Relaxed structures: Mg2HgZn3Te6

One point defect at a time was put into Mg2HgZn3Te6: Zn-on-Mg antisite (site 2 of 2); Te vacancy (site 3 of 6). The perfect cell has 36 atoms. Its lattice was held, and the atoms relaxed.

Mg2HgZn3Te6 (P3m1), relaxed in HSE06:
{"group": "P3m1", "cell": {"a": 4.467, "c": 21.952}, "sites": [["Hg", "1c", "2/3", "1/3", 0.4196], ["Mg", "1a", 0, 0, 0.2466], ["Mg", "1c", "2/3", "1/3", 0.9141], ["Te", "1a", 0, 0, 0.1188], ["Te", "1a", 0, 0, 0.6269], ["Te", "1b", "1/3", "2/3", 0.4686], ["Te", "1b", "1/3", "2/3", 0.9592], ["Te", "1c", "2/3", "1/3", 0.2912], ["Te", "1c", "2/3", "1/3", 0.7864], ["Zn", "1a", 0, 0, 0.7482], ["Zn", "1b", "1/3", "2/3", 0.0806], ["Zn", "1b", "1/3", "2/3", 0.5897]]}

Mg2HgZn3Te6 (P3m1), relaxed in r2SCAN+rVV10:
{"group": "P3m1", "cell": {"a": 4.431, "c": 21.824}, "sites": [["Hg", "1c", "2/3", "1/3", 0.5801], ["Mg", "1a", 0, 0, 0.7538], ["Mg", "1c", "2/3", "1/3", 0.0865], ["Te", "1a", 0, 0, 0.373], ["Te", "1a", 0, 0, 0.8818], ["Te", "1b", "1/3", "2/3", 0.0406], ["Te", "1b", "1/3", "2/3", 0.53], ["Te", "1c", "2/3", "1/3", 0.2144], ["Te", "1c", "2/3", "1/3", 0.7086], ["Zn", "1a", 0, 0, 0.2521], ["Zn", "1b", "1/3", "2/3", 0.4095], ["Zn", "1b", "1/3", "2/3", 0.9196]]}

A neutral Zn-on-Mg antisite (site 2 of 2) in Mg2HgZn3Te6 (P3m1), 36-atom cell, relaxed in HSE06:
{"group": "P31m", "cell": {"a": 7.738, "c": 21.952}, "sites": [["Hg", "1a", 0, 0, 0.4197], ["Hg", "2b", "1/3", "2/3", 0.4197], ["Mg", "2b", "1/3", "2/3", 0.9143], ["Mg", "3c", 0, 0.6664, 0.2457], ["Te", "1a", 0, 0, 0.2908], ["Te", "1a", 0, 0, 0.7915], ["Te", "2b", "1/3", "2/3", 0.291], ["Te", "2b", "1/3", "2/3", 0.7869], ["Te", "3c", 0, 0.3227, 0.957], ["Te", "3c", 0, 0.3335, 0.4691], ["Te", "3c", 0, 0.665, 0.1174], ["Te", "3c", 0, 0.6676, 0.6283], ["Zn", "1a", 0, 0, 0.9144], ["Zn", "3c", 0, 0.3306, 0.0787], ["Zn", "3c", 0, 0.3337, 0.5905], ["Zn", "3c", 0, 0.6686, 0.75]]}

A neutral Zn-on-Mg antisite (site 2 of 2) in Mg2HgZn3Te6 (P3m1), 36-atom cell, relaxed in PBEsol:
{"group": "P31m", "cell": {"a": 7.659, "c": 21.791}, "sites": [["Hg", "1a", 0, 0, 0.4205], ["Hg", "2b", "1/3", "2/3", 0.4204], ["Mg", "2b", "1/3", "2/3", 0.9135], ["Mg", "3c", 0, 0.6663, 0.2451], ["Te", "1a", 0, 0, 0.2918], ["Te", "1a", 0, 0, 0.7913], ["Te", "2b", "1/3", "2/3", 0.292], ["Te", "2b", "1/3", "2/3", 0.7856], ["Te", "3c", 0, 0.3206, 0.9569], ["Te", "3c", 0, 0.3335, 0.4706], ["Te", "3c", 0, 0.6646, 0.1162], ["Te", "3c", 0, 0.6679, 0.6286], ["Zn", "1a", 0, 0, 0.9137], ["Zn", "3c", 0, 0.3303, 0.078], ["Zn", "3c", 0, 0.3339, 0.5914], ["Zn", "3c", 0, 0.6693, 0.7497]]}

A neutral Zn-on-Mg antisite (site 2 of 2) in Mg2HgZn3Te6 (P3m1), 36-atom cell, relaxed in r2SCAN:
{"group": "P31m", "cell": {"a": 7.717, "c": 21.927}, "sites": [["Hg", "1a", 0, 0, 0.4198], ["Hg", "2b", "1/3", "2/3", 0.4198], ["Mg", "2b", "1/3", "2/3", 0.914], ["Mg", "3c", 0, 0.6664, 0.2452], ["Te", "1a", 0, 0, 0.2906], ["Te", "1a", 0, 0, 0.7915], ["Te", "2b", "1/3", "2/3", 0.2908], ["Te", "2b", "1/3", "2/3", 0.7865], ["Te", "3c", 0, 0.3218, 0.9568], ["Te", "3c", 0, 0.3335, 0.4704], ["Te", "3c", 0, 0.6648, 0.1167], ["Te", "3c", 0, 0.6678, 0.6287], ["Zn", "1a", 0, 0, 0.9142], ["Zn", "3c", 0, 0.3303, 0.0781], ["Zn", "3c", 0, 0.3338, 0.5913], ["Zn", "3c", 0, 0.6689, 0.75]]}

A neutral Zn-on-Mg antisite (site 2 of 2) in Mg2HgZn3Te6 (P3m1), 36-atom cell, relaxed in r2SCAN+rVV10:
{"group": "P31m", "cell": {"a": 7.674, "c": 21.824}, "sites": [["Hg", "1a", 0, 0, 0.4199], ["Hg", "2b", "1/3", "2/3", 0.4199], ["Mg", "2b", "1/3", "2/3", 0.9138], ["Mg", "3c", 0, 0.6664, 0.2451], ["Te", "1a", 0, 0, 0.2909], ["Te", "1a", 0, 0, 0.7914], ["Te", "2b", "1/3", "2/3", 0.2911], ["Te", "2b", "1/3", "2/3", 0.7862], ["Te", "3c", 0, 0.3216, 0.9568], ["Te", "3c", 0, 0.3335, 0.4706], ["Te", "3c", 0, 0.6647, 0.1166], ["Te", "3c", 0, 0.6679, 0.6287], ["Zn", "1a", 0, 0, 0.9139], ["Zn", "3c", 0, 0.3303, 0.0781], ["Zn", "3c", 0, 0.334, 0.5914], ["Zn", "3c", 0, 0.6691, 0.7499]]}

A neutral Te vacancy (site 3 of 6) in Mg2HgZn3Te6 (P3m1), 36-atom cell, relaxed in HSE06:
35
Lattice="6.7012 3.869 0 0 -7.7379 0 0 0 -21.9518" pbc="T T T"
Te 0.038 -5.185 -21.027
Te 2.279 -1.317 -21.028
Te 4.51 2.547 -21.028
Mg 0.047 -2.609 -20.039
Mg 4.513 -2.612 -20.039
Mg 2.278 1.259 -20.035
Te 0.098 -2.643 -17.208
Te 4.568 -2.639 -17.208
Te 2.339 1.224 -17.2
Zn 2.339 -3.93 -16.379
Zn 0.101 -0.068 -16.379
Zn 4.577 -0.068 -16.342
Te 2.384 -3.949 -13.691
Te 0.14 -0.097 -13.691
Te 4.593 -0.077 -13.653
Zn 0.138 -5.243 -13.089
Zn 2.351 -1.421 -12.762
Zn 4.635 2.536 -12.762
Hg 0.646 -5.536 -10.311
Te 2.407 -1.031 -10.173
Te 4.326 2.293 -10.173
Hg 3.984 -2.989 -9.015
Hg 0.109 -1.963 -9.015
Te 2.133 -6.395 -6.683
Te 4.436 -2.569 -6.3
Te 6.672 1.305 -6.3
Mg 4.266 0.112 -5.512
Mg 0.091 -7.66 -5.397
Mg 2.208 -3.993 -5.397
Te 4.468 -0.005 -2.651
Te 2.238 -3.88 -2.58
Te 0.007 -0.006 -2.58
Zn 0 -5.163 -1.765
Zn 2.254 -1.289 -1.765
Zn 4.473 2.554 -1.765

A neutral Te vacancy (site 3 of 6) in Mg2HgZn3Te6 (P3m1), 36-atom cell, relaxed in PBEsol:
35
Lattice="6.633 3.8296 0 0 -7.6591 0 0 0 -21.7912" pbc="T T T"
Te 0.032 -5.129 -20.899
Te 2.252 -1.302 -20.901
Te 4.461 2.523 -20.901
Mg 0.043 -2.579 -19.868
Mg 4.462 -2.584 -19.868
Mg 2.252 1.248 -19.864
Te 0.103 -2.614 -17.039
Te 4.522 -2.619 -17.039
Te 2.327 1.205 -17.028
Zn 2.311 -3.898 -16.215
Zn 0.105 -0.06 -16.215
Zn 4.548 -0.078 -16.179
Te 2.364 -3.912 -13.559
Te 0.144 -0.098 -13.559
Te 4.57 -0.09 -13.519
Zn 0.159 -5.203 -12.862
Zn 2.34 -1.401 -12.671
Zn 4.59 2.496 -12.671
Hg 0.748 -5.543 -10.214
Te 2.384 -0.967 -10.109
Te 4.236 2.241 -10.109
Hg 3.973 -2.939 -8.987
Hg 0.106 -1.978 -8.987
Te 2.077 -6.31 -6.803
Te 4.375 -2.525 -6.272
Te 6.581 1.296 -6.272
Mg 4.167 0.142 -5.51
Mg 0.098 -7.557 -5.393
Mg 2.168 -3.972 -5.393
Te 2.209 -3.84 -2.575
Te 0.004 0 -2.575
Te 4.412 0.001 -2.649
Zn 2.225 -1.271 -1.767
Zn 6.626 -1.277 -1.767
Zn 4.42 2.531 -1.767

A neutral Te vacancy (site 3 of 6) in Mg2HgZn3Te6 (P3m1), 36-atom cell, relaxed in r2SCAN:
35
Lattice="6.683 3.8585 0 0 -7.7169 0 0 0 -21.9267" pbc="T T T"
Te 0.038 -5.171 -21.007
Te 2.274 -1.314 -21.008
Te 4.498 2.539 -21.008
Mg 0.048 -2.602 -20.007
Mg 4.5 -2.606 -20.007
Mg 2.272 1.256 -20.004
Te 0.099 -2.632 -17.17
Te 4.553 -2.636 -17.17
Te 2.332 1.221 -17.163
Zn 2.328 -3.922 -16.339
Zn 0.101 -0.062 -16.339
Zn 4.568 -0.07 -16.317
Te 2.373 -3.94 -13.66
Te 0.139 -0.093 -13.66
Te 4.581 -0.078 -13.642
Zn 0.133 -5.226 -13.066
Zn 2.351 -1.415 -12.748
Zn 4.624 2.522 -12.748
Hg 0.462 -5.416 -10.292
Te 2.406 -1.012 -10.177
Te 4.303 2.274 -10.177
Hg 4.032 -2.96 -9.041
Hg 0.12 -2.019 -9.041
Te 2.142 -6.386 -6.7
Te 4.442 -2.565 -6.303
Te 6.666 1.286 -6.303
Mg 4.264 0.106 -5.504
Mg 0.107 -7.648 -5.403
Mg 2.217 -3.993 -5.403
Te 2.238 -3.872 -2.577
Te 0.013 -0.009 -2.577
Te 4.46 -0.008 -2.638
Zn 0.005 -5.153 -1.762
Zn 2.251 -1.289 -1.761
Zn 4.465 2.546 -1.761

A neutral Te vacancy (site 3 of 6) in Mg2HgZn3Te6 (P3m1), 36-atom cell, relaxed in r2SCAN+rVV10:
35
Lattice="6.6459 3.837 0 0 -7.674 0 0 0 -21.8236" pbc="T T T"
Te 0.036 -5.142 -20.919
Te 2.262 -1.307 -20.918
Te 4.474 2.524 -20.918
Mg 0.048 -2.586 -19.904
Mg 4.475 -2.593 -19.904
Mg 2.258 1.25 -19.902
Te 0.1 -2.614 -17.075
Te 4.525 -2.624 -17.075
Te 2.321 1.213 -17.069
Zn 2.31 -3.902 -16.241
Zn 0.1 -0.057 -16.241
Zn 4.547 -0.072 -16.227
Te 2.358 -3.919 -13.572
Te 0.138 -0.09 -13.572
Te 4.561 -0.08 -13.563
Zn 0.134 -5.198 -12.935
Zn 2.343 -1.402 -12.682
Zn 4.597 2.502 -12.682
Hg 0.454 -5.383 -10.168
Te 2.395 -0.987 -10.122
Te 4.263 2.249 -10.122
Hg 4.05 -2.926 -9.026
Hg 0.125 -2.052 -9.026
Te 2.118 -6.344 -6.748
Te 4.419 -2.544 -6.287
Te 6.624 1.275 -6.287
Mg 4.221 0.116 -5.505
Mg 0.114 -7.599 -5.401
Mg 2.204 -3.98 -5.401
Te 2.225 -3.852 -2.581
Te 0.014 -0.008 -2.581
Te 4.432 -0.005 -2.646
Zn 0.003 -5.122 -1.768
Zn 2.238 -1.281 -1.764
Zn 4.44 2.532 -1.764
